Crystal record: Rh2AgZn3 (Cmmm)

The starting structure is a calculated one from the Alexandria database (agm005780100).

We optimised the atoms and lattice with plane-wave r2SCAN in our DFT code, keeping the symmetry. We then ran RPA@r2SCAN (VASP) on the result. For comparison we relaxed it with the hybrid HSE06 (our DFT code) and PBEsol (our DFT code).

Computing times, on virtual CPUs of a shared AMD EPYC server
Method | k-points | One run
r2SCAN (our DFT code) | 10×10×13 | 90 s on 1 CPU
PBEsol (our DFT code) | 10×10×13 | 62 s on 1 CPU
revTPSS (VASP) | 10×10×13 | not given
HSE06 (our DFT code) | 8×8×11 | 49 s on 8 CPUs
RPA@r2SCAN (VASP) | n/a | not given
PBEsol+DMFT (w2dynamics) | 12×8×8 | not given
One run is the wall time to compute the 6-atom cell from scratch, at fixed geometry with those k-points, plus any analysis of its bands, orbitals and charges, which differs between methods. The RPA's time for a cell covers about twenty starts of its program, on the primitive cell and several k-meshes, which count as one run. DMFT's k-points and times are for primitive cells, which can have fewer atoms, and one run covers its bands and all the iterations of its loop.

The RPA's numerical error is about 5 meV per atom in a crystal with a clear gap and 15 in one without, or at times three times that, so it doesn't resolve smaller differences. HSE06 tends to make a metal's bands too wide and its moments too large, so a GGA is often nearer to measurement. The density of states is a broadened average over interpolated bands, and can be 20% or more from the value at the Fermi level itself.

data_Rh2AgZn3
_symmetry_space_group_name_H-M 'Cmmm'
_symmetry_Int_Tables_number 65
_cell_length_a 4.227
_cell_length_b 12.729
_cell_length_c 3.097
_cell_angle_alpha 90
_cell_angle_beta 90
_cell_angle_gamma 90
loop_
_atom_site_label
_atom_site_fract_x
_atom_site_fract_y
_atom_site_fract_z
Zn1 0 0.5 0.5
Zn2 0 0.1771 0.5
Rh1 0 0.3398 0
Ag1 0 0 0

At 0 K, r2SCAN finds no imaginary vibration at the zone centre.

Formation energy (eV/atom): r2SCAN gives −0.369, HSE06 gives −0.460, PBEsol gives −0.333, RPA@r2SCAN gives −0.372
Volume per atom (Å³): r2SCAN gives 13.89, HSE06 gives 14.08, PBEsol gives 13.68
Bulk modulus (GPa): PBEsol gives 170
Density of states at E_F (states/eV per atom): r2SCAN gives 0.15, HSE06 gives 0.12, PBEsol gives 0.16
Shear modulus (GPa): PBEsol gives 73
Debye temperature from elasticity (K): PBEsol gives 369
Highest phonon at Γ (cm⁻¹): r2SCAN gives 228, HSE06 gives 225, PBEsol gives 232

It has no band gap in r2SCAN. It has none in HSE06 either. The machine-learned potential SevenNet-l3i5 disagrees on the shear modulus, giving 35 GPa. Dynamical mean-field theory (PBEsol+DMFT in w2dynamics; U = 4.5 eV and J = 0.67 eV on Rh d) describes the paramagnet at 600 K. Such results depend on U and J. The paramagnet is a Fermi liquid. It has a mass enhancement of 1.1 and no large unscreened d moment.